Relaxed structures: Sn4S7Se

In Sn4S7Se, every Sn atom was replaced by Ge, Zr or Hf. Each began in the structure of Sn4S7Se, and the atoms and the lattice relaxed within its symmetry.

Zr4S7Se (P3m1), relaxed in PBE+D3(BJ) (VASP):
{"group": "P3m1", "cell": {"a": 3.647, "c": 23.029}, "sites": [["S", "1a", 0, 0, 0.3159], ["S", "1a", 0, 0, 0.5637], ["S", "1a", 0, 0, 0.8116], ["S", "1b", "1/3", "2/3", 0.1895], ["S", "1b", "1/3", "2/3", 0.4374], ["S", "1b", "1/3", "2/3", 0.6852], ["S", "1b", "1/3", "2/3", 0.9329], ["Se", "1a", 0, 0, 0.0671], ["Zr", "1c", "2/3", "1/3", 0.2528], ["Zr", "1c", "2/3", "1/3", 0.5006], ["Zr", "1c", "2/3", "1/3", 0.7484], ["Zr", "1c", "2/3", "1/3", 0.9948]]}

Hf4S7Se (P3m1), relaxed in PBE+D3(BJ) (VASP):
{"group": "P3m1", "cell": {"a": 3.614, "c": 23.197}, "sites": [["Hf", "1c", "2/3", "1/3", 0.2528], ["Hf", "1c", "2/3", "1/3", 0.5006], ["Hf", "1c", "2/3", "1/3", 0.7484], ["Hf", "1c", "2/3", "1/3", 0.9949], ["S", "1a", 0, 0, 0.3152], ["S", "1a", 0, 0, 0.563], ["S", "1a", 0, 0, 0.8108], ["S", "1b", "1/3", "2/3", 0.1904], ["S", "1b", "1/3", "2/3", 0.4382], ["S", "1b", "1/3", "2/3", 0.686], ["S", "1b", "1/3", "2/3", 0.9336], ["Se", "1a", 0, 0, 0.066]]}

Ge4S7Se (P3m1), held on the lattice of Sn4S7Se, relaxed in PBE+D3(BJ) (VASP):
{"group": "P3m1", "cell": {"a": 3.69, "c": 23.277}, "sites": [["Ge", "1c", "2/3", "1/3", 0.2544], ["Ge", "1c", "2/3", "1/3", 0.5014], ["Ge", "1c", "2/3", "1/3", 0.7484], ["Ge", "1c", "2/3", "1/3", 0.994], ["S", "1a", 0, 0, 0.3114], ["S", "1a", 0, 0, 0.5585], ["S", "1a", 0, 0, 0.8054], ["S", "1b", "1/3", "2/3", 0.1971], ["S", "1b", "1/3", "2/3", 0.4443], ["S", "1b", "1/3", "2/3", 0.6912], ["S", "1b", "1/3", "2/3", 0.9361], ["Se", "1a", 0, 0, 0.0577]]}
